Pb3SnO6 (R-3)

The starting structure is a calculated one from the Open Quantum Materials Database.

We optimised the atoms and lattice with plane-wave HSE06, keeping the symmetry. We then ran r2SCAN+rVV10 on the result. For comparison we relaxed it with r2SCAN and the machine-learned potential MACE-MPA-0.

Computing times, on virtual CPUs of a shared AMD EPYC server
Method | k-points | One run
HSE06 | 5×5×5 | 70 s on 2 CPUs
r2SCAN | 5×5×5 | 37 s on 1 CPU
r2SCAN+rVV10 | 5×5×5 | 45 s on 2 CPUs
HSEsol | 3×3×3 | 37 s on 1 CPU
MACE-MPA-0 | n/a | under 1 s on 1 CPU
One run is the wall time to compute the 10-atom cell from scratch, at fixed geometry with those k-points, plus any analysis of its bands, orbitals and charges, which differs between methods.

Spin-orbit coupling is left out of the properties listed below, though the crystal holds Pb.

The crystal is trigonal (R-3). Its primitive cell in extended XYZ format, in Å:
10
Lattice="2.9522 1.7045 4.7315 -2.9522 1.7045 4.7315 0 -3.4089 4.7315" pbc="T T T"
O -1.174 -1.14 8.361
O 1.174 1.14 5.834
O 1.575 -0.447 8.361
O -1.575 0.447 5.834
O -0.4 1.587 8.361
O 0.4 -1.587 5.834
Sn 0 0 7.097
Pb 0 0 0
Pb 0 0 3.786
Pb 0 0 10.408

Sn has 6 O at 2.07 Å; Pb has 6 O at 2.17 to 2.62 Å.

Property | Method and value
Band gap (eV) | HSE06 gives 1.73, r2SCAN gives 1.14, r2SCAN+rVV10 gives 1.18
Formation energy (eV/atom) | HSE06 gives −1.076, r2SCAN gives −1.304, MACE-MPA-0 gives −1.303
Volume per atom (Å³) | HSE06 gives 14.29, r2SCAN gives 14.41, MACE-MPA-0 gives 15.07
Bulk modulus (GPa) | MACE-MPA-0 gives 93
Harmonic-mean electron mass (m_e) | r2SCAN gives 2.382, r2SCAN+rVV10 gives 1.759
Harmonic-mean hole mass (m_e) | r2SCAN gives 1.36, r2SCAN+rVV10 gives 1.30
Shear modulus (GPa) | MACE-MPA-0 gives 49

In HSE06 the gap is indirect.

At 0 K, PBEsol in a DFT program finds no imaginary vibration at the zone centre.